Relaxed structures: Nb3Te4

One point defect at a time was put into Nb3Te4: Te-on-Nb antisite; Te vacancy (6-fold site). The perfect cell has 28 atoms. Its lattice was held, and the atoms relaxed.

A neutral Te-on-Nb antisite in Nb3Te4 (P63/m), 28-atom cell, relaxed in r2SCAN (VASP):
28
Lattice="0 0 -7.3295 5.3991 -9.3515 0 -5.3991 -9.3515 0" pbc="T T T"
Te 0.007 -12.424 -6.413
Te -0.477 -8.862 -6.413
Te 2.452 -8.842 -6.413
Te -3.292 -6.688 -6.413
Nb 2.178 -5.704 -6.413
Nb -1.548 -4.524 -6.413
Te 1.103 -3.133 -6.413
Te -1.173 -15.517 -4.576
Nb 1.523 -14.079 -4.585
Nb -2.236 -12.938 -4.592
Te 3.236 -11.888 -4.552
Te -0.013 -6.195 -4.57
Nb 0.689 -10.336 -4.411
Te -2.216 -10.058 -4.378
Te -0.031 -12.522 -2.749
Te 2.122 -8.681 -2.749
Nb -0.633 -8.392 -2.749
Te -3.231 -6.737 -2.749
Nb 2.148 -5.652 -2.749
Nb -1.51 -4.545 -2.749
Te 1.09 -3.117 -2.749
Nb 0.689 -10.336 -1.086
Te -2.216 -10.058 -1.119
Te -1.173 -15.517 -0.921
Nb 1.523 -14.079 -0.912
Nb -2.236 -12.938 -0.905
Te 3.236 -11.888 -0.945
Te -0.013 -6.195 -0.928

A neutral Te-on-Nb antisite in Nb3Te4 (P63/m), 28-atom cell, relaxed in PBEsol (VASP):
28
Lattice="0 0 -7.185 5.3257 -9.2244 0 -5.3257 -9.2244 0" pbc="T T T"
Te 0.011 -12.249 -6.287
Te -0.486 -8.706 -6.287
Te 2.451 -8.709 -6.287
Te -3.229 -6.61 -6.287
Nb 2.149 -5.656 -6.287
Nb -1.504 -4.455 -6.287
Te 1.06 -3.096 -6.287
Te -1.111 -15.323 -4.482
Nb 1.483 -13.874 -4.473
Nb -2.193 -12.76 -4.514
Te 3.186 -11.69 -4.462
Te -0.021 -6.122 -4.495
Nb 0.682 -10.218 -4.336
Te -2.209 -9.925 -4.301
Te -0.054 -12.345 -2.694
Te 2.099 -8.543 -2.694
Nb -0.647 -8.243 -2.694
Te -3.178 -6.676 -2.694
Nb 2.114 -5.608 -2.694
Nb -1.477 -4.486 -2.694
Te 1.058 -3.079 -2.694
Nb 0.682 -10.218 -1.053
Te -2.209 -9.925 -1.088
Te -1.111 -15.323 -0.907
Nb 1.483 -13.874 -0.916
Nb -2.193 -12.76 -0.875
Te 3.186 -11.69 -0.927
Te -0.021 -6.122 -0.894

A neutral Te vacancy (6-fold site) in Nb3Te4 (P63/m), 28-atom cell, relaxed in r2SCAN (VASP):
{"group": "P-6", "cell": {"a": 10.798, "c": 7.329}, "sites": [["Nb", "3j", 0.1522, 0.4256, 0], ["Nb", "3k", 0.1581, 0.4351, 0.5], ["Nb", "6l", 0.0526, 0.8206, 0.2557], ["Te", "1b", 0, 0, 0.5], ["Te", "2h", "1/3", "2/3", 0.2442], ["Te", "3j", 0.0021, 0.6082, 0], ["Te", "3k", 0.0042, 0.6038, 0.5], ["Te", "6l", 0.322, 0.0592, 0.2511]]}

A neutral Te vacancy (6-fold site) in Nb3Te4 (P63/m), 28-atom cell, relaxed in PBEsol (VASP):
{"group": "P-6", "cell": {"a": 10.651, "c": 7.185}, "sites": [["Nb", "3j", 0.4857, 0.0958, 0], ["Nb", "3k", 0.4896, 0.1042, 0.5], ["Nb", "6l", 0.1052, 0.6145, 0.2513], ["Te", "1d", "1/3", "2/3", 0.5], ["Te", "2i", "2/3", "1/3", 0.2449], ["Te", "3j", 0.3361, 0.2727, 0], ["Te", "3k", 0.3386, 0.2728, 0.5], ["Te", "6l", 0.072, 0.3418, 0.2505]]}
